FeNiF6 (R-3)

FeNiF6 was derived from CrNiF6 (R-3) by replacing Cr by Fe.

The geometry is from r2SCAN (our DFT code, 500 eV cutoff) under symmetry constraints. Values from PBEsol (our DFT code) and the machine-learned potential PET-OMat-S follow a separate relaxation.

Computing times, on virtual CPUs of a shared AMD EPYC server
Method | k-points | One run
r2SCAN (our DFT code) | 9×9×9 | 1.7 min on 1 CPU
PBEsol (our DFT code) | 9×9×9 | 73 s on 1 CPU
rMS-RPBEl (VASP) | 9×9×9 | not given
LAK (VASP) | 9×9×9 | not given
HSE06 (VASP) | 5×5×5 | not given
PET-OMat-S | n/a | under 1 s on 1 CPU
One run is the wall time to compute the 8-atom cell from scratch, at fixed geometry with those k-points, plus any analysis of its bands, orbitals and charges, which differs between methods.

r2SCAN tends to overstate a metal's moments. r2SCAN often misses the gap of magnetic compounds like this one. The density of states is a broadened average over interpolated bands, and can be 20% or more from the value at the Fermi level itself. Bulk FeNiF6 was computed with one antiparallel order, which can lower its symmetry. At its relaxed geometry under PBEsol, the parallel order ends about 25 meV per magnetic atom higher, and no other order was tried. A review of the runs doubts the band gap, density of states and formation energy from r2SCAN (our DFT code), as the run may have ended in a false, metastable or unconverged electronic or spin state.

The crystal is trigonal (R-3). Its primitive cell in extended XYZ format, in Å:
8
Lattice="2.458 1.4191 4.4134 -2.458 1.4191 4.4134 0 -2.8382 4.4134" pbc="T T T"
F -0.626 -1.404 5.528
F 0.626 1.404 7.712
F -0.903 1.244 5.528
F 0.903 -1.244 7.712
F 1.529 0.16 5.528
F -1.529 -0.16 7.712
Fe 0 0 6.62
Ni 0 0 0

Property | r2SCAN | PBEsol | PET-OMat-S
Formation energy (eV/atom) | −2.248 | −1.848 | n/a
Spin moment per atom (μB) | 0.25 | 0.25 | n/a
Volume per atom (Å³) | 11.55 | 11.72 | 12.43
Bulk modulus (GPa) | n/a | 32 | 43
Density of states at E_F (states/eV per atom) | 0.49 | 0.72 | n/a

It has no band gap in r2SCAN, and the states at the Fermi level are mainly Ni d and F p. Local-orbital LDA in the program CP2K has no result, as it didn't converge within the allowed steps. The hybrid HSE06 in our DFT code has no result, as its electronic state failed the program's own checks.

At 0 K, r2SCAN finds it unstable, with imaginary vibration at the zone centre (down to 500i cm⁻¹), though PBEsol finds no imaginary vibration at the zone centre.